Relaxed structures: CrMoC2

Biaxial strain was applied to CrMoC2 in the (0001) plane. Positive strain is tensile. Indices refer to the conventional cell of the ordered crystal (R-3m). On the cubic axes of the simpler crystal in which Cr and Mo aren't told apart, (0001) is of the type {111}. The atoms and the rest of the lattice relaxed, so that the only stress is the imposed one.

CrMoC2 (R-3m), spin-polarized, unstable to distortion according to a learned potential, relaxed in rSCAN (VASP):
{"group": "R-3m", "cell": {"a": 3.036, "c": 14.523}, "sites": [["C", "6c", 0, 0, 0.2465], ["Cr", "3b", 0, 0, 0.5], ["Mo", "3a", 0, 0, 0]]}

CrMoC2 (R-3m), -2% biaxial strain in the (0001) plane, spin-polarized, relaxed in PBE (VASP):
{"group": "R-3m", "cell": {"a": 2.972, "c": 14.784}, "sites": [["C", "6c", 0, 0, 0.2445], ["Cr", "3b", 0, 0, 0.5], ["Mo", "3a", 0, 0, 0]]}

CrMoC2 (R-3m), -2% biaxial strain in the (0001) plane, spin-polarized, relaxed in rSCAN (VASP):
{"group": "R-3m", "cell": {"a": 2.975, "c": 14.79}, "sites": [["C", "6c", 0, 0, 0.2461], ["Cr", "3b", 0, 0, 0.5], ["Mo", "3a", 0, 0, 0]]}

CrMoC2 (R-3m), -1% biaxial strain in the (0001) plane, spin-polarized, relaxed in PBE (VASP):
{"group": "R-3m", "cell": {"a": 3.002, "c": 14.63}, "sites": [["C", "6c", 0, 0, 0.2446], ["Cr", "3b", 0, 0, 0.5], ["Mo", "3a", 0, 0, 0]]}

CrMoC2 (R-3m), -1% biaxial strain in the (0001) plane, spin-polarized, relaxed in rSCAN (VASP):
{"group": "R-3m", "cell": {"a": 3.006, "c": 14.651}, "sites": [["C", "6c", 0, 0, 0.2463], ["Cr", "3b", 0, 0, 0.5], ["Mo", "3a", 0, 0, 0]]}

CrMoC2 (R-3m), +1% biaxial strain in the (0001) plane, spin-polarized, relaxed in PBE (VASP):
{"group": "R-3m", "cell": {"a": 3.063, "c": 14.344}, "sites": [["C", "6c", 0, 0, 0.2449], ["Cr", "3b", 0, 0, 0.5], ["Mo", "3a", 0, 0, 0]]}

CrMoC2 (R-3m), +1% biaxial strain in the (0001) plane, spin-polarized, relaxed in rSCAN (VASP):
{"group": "R-3m", "cell": {"a": 3.067, "c": 14.394}, "sites": [["C", "6c", 0, 0, 0.2467], ["Cr", "3b", 0, 0, 0.5], ["Mo", "3a", 0, 0, 0]]}

CrMoC2 (R-3m), +2% biaxial strain in the (0001) plane, spin-polarized, relaxed in PBE (VASP):
{"group": "R-3m", "cell": {"a": 3.093, "c": 14.212}, "sites": [["C", "6c", 0, 0, 0.2451], ["Cr", "3b", 0, 0, 0.5], ["Mo", "3a", 0, 0, 0]]}

CrMoC2 (R-3m), +2% biaxial strain in the (0001) plane, spin-polarized, relaxed in rSCAN (VASP):
{"group": "R-3m", "cell": {"a": 3.097, "c": 14.28}, "sites": [["C", "6c", 0, 0, 0.2469], ["Cr", "3b", 0, 0, 0.5], ["Mo", "3a", 0, 0, 0]]}

CrMoC2 (R-3m), +2% biaxial strain in the (0001) plane, other dimensions held, spin-polarized, relaxed in PBE (VASP):
{"group": "R-3m", "cell": {"a": 3.093, "c": 14.484}, "sites": [["C", "6c", 0, 0, 0.2454], ["Cr", "3b", 0, 0, 0.5], ["Mo", "3a", 0, 0, 0]]}

CrMoC2 (R-3m), +2% biaxial strain in the (0001) plane, other dimensions held, spin-polarized, relaxed in rSCAN (VASP):
{"group": "R-3m", "cell": {"a": 3.097, "c": 14.518}, "sites": [["C", "6c", 0, 0, 0.2473], ["Cr", "3b", 0, 0, 0.5], ["Mo", "3a", 0, 0, 0]]}
